Relaxed structures: LaAgIn5

In LaAgIn5, every Ag atom was replaced by Li, Cd or Au. Each began in the structure of LaAgIn5, and the atoms and the lattice relaxed within its symmetry.

LaAgIn5 (P4/mmm), relaxed in BEEF-vdW (VASP):
{"group": "P4/mmm", "cell": {"a": 4.979, "c": 7.744}, "sites": [["Ag", "1b", 0, 0, 0.5], ["In", "1c", 0.5, 0.5, 0], ["In", "4i", 0, 0.5, 0.294], ["La", "1a", 0, 0, 0]]}

LaAgIn5 (P4/mmm), relaxed in r2SCAN+SOC (our DFT code):
{"group": "P4/mmm", "cell": {"a": 4.87, "c": 7.611}, "sites": [["Ag", "1b", 0, 0, 0.5], ["In", "1c", 0.5, 0.5, 0], ["In", "4i", 0, 0.5, 0.2974], ["La", "1a", 0, 0, 0]]}

LaAgIn5 (P4/mmm), relaxed in optB88-vdW (CP2K):
{"group": "P4/mmm", "cell": {"a": 4.956, "c": 7.705}, "sites": [["Ag", "1b", 0, 0, 0.5], ["In", "1c", 0.5, 0.5, 0], ["In", "4i", 0, 0.5, 0.2952], ["La", "1a", 0, 0, 0]]}

LaLiIn5 (P4/mmm), relaxed in PBEsol (our DFT code):
{"group": "P4/mmm", "cell": {"a": 4.734, "c": 7.648}, "sites": [["In", "1c", 0.5, 0.5, 0], ["In", "4i", 0, 0.5, 0.3022], ["La", "1a", 0, 0, 0], ["Li", "1b", 0, 0, 0.5]]}

LaLiIn5 (P4/mmm), relaxed in BEEF-vdW (VASP):
{"group": "P4/mmm", "cell": {"a": 4.893, "c": 7.813}, "sites": [["In", "1c", 0.5, 0.5, 0], ["In", "4i", 0, 0.5, 0.3011], ["La", "1a", 0, 0, 0], ["Li", "1b", 0, 0, 0.5]]}

LaLiIn5 (P4/mmm), relaxed in r2SCAN+SOC (our DFT code):
{"group": "P4/mmm", "cell": {"a": 4.828, "c": 7.637}, "sites": [["In", "1c", 0.5, 0.5, 0], ["In", "4i", 0, 0.5, 0.3027], ["La", "1a", 0, 0, 0], ["Li", "1b", 0, 0, 0.5]]}

LaLiIn5 (P4/mmm), relaxed in HSE06 (our DFT code):
{"group": "P4/mmm", "cell": {"a": 4.796, "c": 7.735}, "sites": [["In", "1c", 0.5, 0.5, 0], ["In", "4i", 0, 0.5, 0.302], ["La", "1a", 0, 0, 0], ["Li", "1b", 0, 0, 0.5]]}

LaCdIn5 (P4/mmm), relaxed in PBEsol (our DFT code):
{"group": "P4/mmm", "cell": {"a": 4.92, "c": 7.573}, "sites": [["Cd", "1b", 0, 0, 0.5], ["In", "1c", 0.5, 0.5, 0], ["In", "4i", 0, 0.5, 0.2894], ["La", "1a", 0, 0, 0]]}

LaCdIn5 (P4/mmm), relaxed in BEEF-vdW (VASP):
{"group": "P4/mmm", "cell": {"a": 5.095, "c": 7.785}, "sites": [["Cd", "1b", 0, 0, 0.5], ["In", "1c", 0.5, 0.5, 0], ["In", "4i", 0, 0.5, 0.2871], ["La", "1a", 0, 0, 0]]}

LaCdIn5 (P4/mmm), relaxed in r2SCAN+SOC (our DFT code):
{"group": "P4/mmm", "cell": {"a": 4.987, "c": 7.628}, "sites": [["Cd", "1b", 0, 0, 0.5], ["In", "1c", 0.5, 0.5, 0], ["In", "4i", 0, 0.5, 0.2906], ["La", "1a", 0, 0, 0]]}

LaCdIn5 (P4/mmm), relaxed in HSE06 (our DFT code):
{"group": "P4/mmm", "cell": {"a": 5.025, "c": 7.574}, "sites": [["Cd", "1b", 0, 0, 0.5], ["In", "1c", 0.5, 0.5, 0], ["In", "4i", 0, 0.5, 0.2912], ["La", "1a", 0, 0, 0]]}

LaCdIn5 (P4/mmm), relaxed in optB88-vdW (CP2K):
{"group": "P4/mmm", "cell": {"a": 5.06, "c": 7.765}, "sites": [["Cd", "1b", 0, 0, 0.5], ["In", "1c", 0.5, 0.5, 0], ["In", "4i", 0, 0.5, 0.2891], ["La", "1a", 0, 0, 0]]}

LaAuIn5 (P4/mmm), relaxed in PBEsol (our DFT code):
{"group": "P4/mmm", "cell": {"a": 4.801, "c": 7.54}, "sites": [["Au", "1b", 0, 0, 0.5], ["In", "1c", 0.5, 0.5, 0], ["In", "4i", 0, 0.5, 0.2952], ["La", "1a", 0, 0, 0]]}

LaAuIn5 (P4/mmm), relaxed in BEEF-vdW (VASP):
{"group": "P4/mmm", "cell": {"a": 4.949, "c": 7.765}, "sites": [["Au", "1b", 0, 0, 0.5], ["In", "1c", 0.5, 0.5, 0], ["In", "4i", 0, 0.5, 0.2942], ["La", "1a", 0, 0, 0]]}

LaAuIn5 (P4/mmm), relaxed in r2SCAN+SOC (our DFT code):
{"group": "P4/mmm", "cell": {"a": 4.84, "c": 7.616}, "sites": [["Au", "1b", 0, 0, 0.5], ["In", "1c", 0.5, 0.5, 0], ["In", "4i", 0, 0.5, 0.2975], ["La", "1a", 0, 0, 0]]}

LaAuIn5 (P4/mmm), relaxed in HSE06 (our DFT code):
{"group": "P4/mmm", "cell": {"a": 4.874, "c": 7.566}, "sites": [["Au", "1b", 0, 0, 0.5], ["In", "1c", 0.5, 0.5, 0], ["In", "4i", 0, 0.5, 0.296], ["La", "1a", 0, 0, 0]]}
